Relaxed structures: MgZn3O4

In MgZn3O4, every O atom was replaced by S or Se. Each began in the structure of MgZn3O4, and the atoms and the lattice relaxed within its symmetry.

MgZn3O4 (R-3m), relaxed in PBE:
{"group": "R-3m", "cell": {"a": 3.051, "c": 29.819}, "sites": [["Mg", "3a", 0, 0, 0], ["O", "6c", 0, 0, 0.1246], ["O", "6c", 0, 0, 0.3734], ["Zn", "3b", 0, 0, 0.5], ["Zn", "6c", 0, 0, 0.2507]]}

MgZn3S4 (R-3m), unstable to distortion according to a learned potential, relaxed in PBE:
{"group": "R-3m", "cell": {"a": 3.634, "c": 35.545}, "sites": [["Mg", "3a", 0, 0, 0], ["S", "6c", 0, 0, 0.1254], ["S", "6c", 0, 0, 0.3766], ["Zn", "3b", 0, 0, 0.5], ["Zn", "6c", 0, 0, 0.2493]]}
